Relaxed structures: Cu6As2P3Br3

One point defect at a time was put into Cu6As2P3Br3: As vacancy (site 1 of 2); Br-on-As antisite (site 2 of 2). The perfect cell has 28 atoms. Its lattice was held, and the atoms relaxed.

A neutral As vacancy (site 1 of 2) in Cu6As2P3Br3 (R3), 28-atom cell, spin-polarized, relaxed in PBE (VASP):
{"group": "R3", "cell": {"a": 11.74, "c": 15.397}, "sites": [["As", "3a", 0, 0, 0.2308], ["As", "3a", 0, 0, 0.6764], ["As", "3a", 0, 0, 0.847], ["Br", "9b", 0.1657, 0.4515, 0.1874], ["Br", "9b", 0.1747, 0.455, 0.6895], ["Cu", "9b", 0.0015, 0.55, 0.4781], ["Cu", "9b", 0.0088, 0.5413, 0.9766], ["Cu", "9b", 0.054, 0.3525, 0.9267], ["Cu", "9b", 0.0599, 0.3667, 0.4256], ["P", "9b", 0.1841, 0.7292, 0.9348], ["P", "9b", 0.1905, 0.7206, 0.4275]]}

A neutral Br-on-As antisite (site 2 of 2) in Cu6As2P3Br3 (R3), 28-atom cell, relaxed in PBE (VASP):
{"group": "R3", "cell": {"a": 11.74, "c": 15.397}, "sites": [["As", "3a", 0, 0, 0.228], ["As", "3a", 0, 0, 0.6701], ["As", "3a", 0, 0, 0.8458], ["Br", "3a", 0, 0, 0.3825], ["Br", "9b", 0.1606, 0.4445, 0.197], ["Br", "9b", 0.1755, 0.4646, 0.6827], ["Cu", "9b", 0.0029, 0.5772, 0.4372], ["Cu", "9b", 0.0118, 0.5651, 0.9813], ["Cu", "9b", 0.0435, 0.362, 0.4293], ["Cu", "9b", 0.066, 0.3666, 0.929], ["P", "9b", 0.1632, 0.7279, 0.8993], ["P", "9b", 0.196, 0.1231, 0.7566]]}
